Computed properties of BaAgBr3 (C2/m)

This crystal was built from BaAgI3 (C2/m) by replacing I by Br.

How was it computed?
Our DFT code relaxed the cell in r2SCAN, with our DFT code's soft PAW datasets, plane waves to 500 eV, Gaussian smearing of 0.02 eV. That geometry also served for the hybrid HSE06 (our DFT code). A copy was also relaxed with PBEsol (our DFT code) and the machine-learned potential PET-OMat-S.

Computing times, on virtual CPUs of a shared AMD EPYC server
Method | k-points | One run
r2SCAN (our DFT code) | 3×3×5 | 58 s on 1 CPU
PBEsol (our DFT code) | 3×3×5 | 30 s on 1 CPU
HLE17 (VASP) | 3×3×5 | not given
HISS (our DFT code) | 2×2×3 | 64 s on 1 CPU
HSE06 (our DFT code) | 2×2×3 | 56 s on 1 CPU
PET-OMat-S | n/a | under 1 s on 1 CPU
One run is the wall time to compute the 10-atom cell from scratch, at fixed geometry with those k-points, plus any analysis of its bands, orbitals and charges, which differs between methods.

The formation energy's elemental references include the Br2 molecule.

Where are the atoms?
The crystal is monoclinic, C2/m (No. 12), with a = 14.389 Å, b = 9.965 Å, c = 4.761 Å, β = 90.2°. Its sites are Ag 4g (0, 0.198, 0); Br 4i (0.1047, 0, 0.740), 8j (0.1462, 0.308, 0.255); Ba 4i (0.2585, 0, 0.241). Ba has 8 Br at 3.25 to 3.47 Å; Ag has 4 Br at 2.66 to 2.78 Å.

What does the calculation predict?
Property | r2SCAN | HSE06 | PBEsol | PET-OMat-S
Band gap (eV) | 3.36 | 4.07 | 2.71 | n/a
Formation energy (eV/atom) | −1.783 | n/a | −1.566 | −1.584
Volume per atom (Å³) | 34.13 | n/a | 32.35 | 35.46
Mean static permittivity | 7.5 | n/a | 7.8 | n/a
Bulk modulus (GPa) | n/a | n/a | 23 | 20
Harmonic-mean electron mass (m_e) | 0.354 | n/a | 0.307 | n/a
Harmonic-mean hole mass (m_e) | 1.02 | n/a | 0.84 | n/a

In r2SCAN the gap is direct; the valence edge is mainly Br p and Ag d; the conduction edge is mainly Ag s and Ba s.

What is known of its stability?
At 0 K, r2SCAN finds no imaginary vibration at the zone centre.